Hf5NbN6 (C2/m)

The starting structure is that of HfN (Fm-3m), with 1/6 of the Hf replaced by Nb in one ordered arrangement.

We optimised the atoms and lattice with plane-wave PBE in VASP, keeping the symmetry. For comparison we relaxed it with the machine-learned potential PET-OMat-S.

Computing times, on virtual CPUs of a shared server
Method | k-points | One run
PBE (VASP) | 11×6×11 | 3.6 min on 8 CPUs
PET-OMat-S | n/a | under 1 s on 1 CPU
One run is the wall time to compute the 12-atom cell from scratch, at fixed geometry with those k-points, plus any analysis of its bands, orbitals and charges, which differs between methods.

The density of states is a broadened average over interpolated bands, and can be 20% or more from the value at the Fermi level itself. The k-mesh alone can make changes of about 3% in the density of states, so its trend here is hardly resolved.

data_Hf5NbN6
_symmetry_space_group_name_H-M 'C2/m'
_symmetry_Int_Tables_number 12
_cell_length_a 13.931
_cell_length_b 3.195
_cell_length_c 6.39
_cell_angle_alpha 90
_cell_angle_beta 103.18
_cell_angle_gamma 90
loop_
_atom_site_label
_atom_site_fract_x
_atom_site_fract_y
_atom_site_fract_z
N1 0.1708 0 0.0861
N2 0.1677 0 0.5836
N3 0.5004 0 0.2569
Nb1 0 0 0
Hf1 0.6633 0 0.3276
Hf2 0.3376 0 0.1642
Hf3 0 0 0.5

Method | Formation energy (eV/atom) | Volume per atom (Å³) | Bulk modulus (GPa) | Density of states within 0.4 eV of E_F (states/eV per atom)
PBE | −1.646 | 11.54 | n/a | 0.30
PET-OMat-S | −1.688 | 11.58 | 260 | n/a

It has no band gap in PBE, and the states at the Fermi level are mainly Hf d and Nb d.

At 0 K, PET-OMat-S finds no imaginary vibration in a supercell of 24 atoms.